Computed properties of Zn5HgS4Se2 (Cm)

Zn5HgS4Se2 was derived from Cd3S2Se (Imm2; itself made from CdS by substitution) by replacing Cd by Hg, then rearranging the S and Se atoms into a pattern of space group Cm, then replacing 83.3% of the Hg by Zn in an ordered pattern.

Method
The geometry is from PBEsol (our DFT code, 420 eV cutoff) under symmetry constraints. Single-point runs followed with the hybrid PBE0 (our DFT code).

Computing times, on virtual CPUs of a shared Intel Xeon (Granite Rapids) server
Method | k-points | One run
PBEsol (our DFT code) | 4×5×5 | 3.4 min on 1 CPU
PBE0 (our DFT code) | 2×3×3 | 7.4 min on 1 CPU
One run is the wall time to compute the 12-atom cell from scratch, at fixed geometry with those k-points, plus any analysis of its bands, orbitals and charges, which differs between methods.

Spin-orbit coupling is left out of the properties listed below, though the crystal holds Hg. The formation energy's elemental references include the S8 molecule.

Structure
The crystal is monoclinic (Cm). Its primitive cell in extended XYZ format, in Å:
12
Lattice="3.9149 -0.0022 -5.5313 3.9108 -0.0022 5.5284 -1.9588 -5.8629 -2.7642" pbc="T T T"
S 5.981 -1.971 -1.48
S 1.845 -1.969 -1.46
S 3.92 -4.042 1.462
S 1.963 -5.761 -1.303
Se 3.9 -3.914 -4.127
Se 3.902 -0.027 -4.127
Hg 3.923 -1.97 -0.005
Zn -0.008 -1.968 -0.069
Zn 2.007 -3.897 2.768
Zn 1.901 -3.919 -2.721
Zn 2.01 -0.041 2.768
Zn 5.814 -0.021 2.808

Stability
At 0 K, the machine-learned potential PET-OMAD-S finds no imaginary vibration at the zone centre. Its PBEsol energy of mixing from Hg3S2Se and Zn3S2Se in the Cm structure is +4 meV/atom.

Properties
Property | PBEsol | PBE0
Band gap (eV) | 1.18 | 3.06
Formation energy (eV/atom) | −0.670 | n/a
Volume per atom (Å³) | 21.15 | n/a

In PBEsol the gap is direct in this ordered cell; the valence edge is mainly S p and Se p; the conduction edge is mainly Zn s, S s and Hg s. Local-orbital PBE in the program SIESTA disagrees on the volume per atom, giving 22.73 Å³.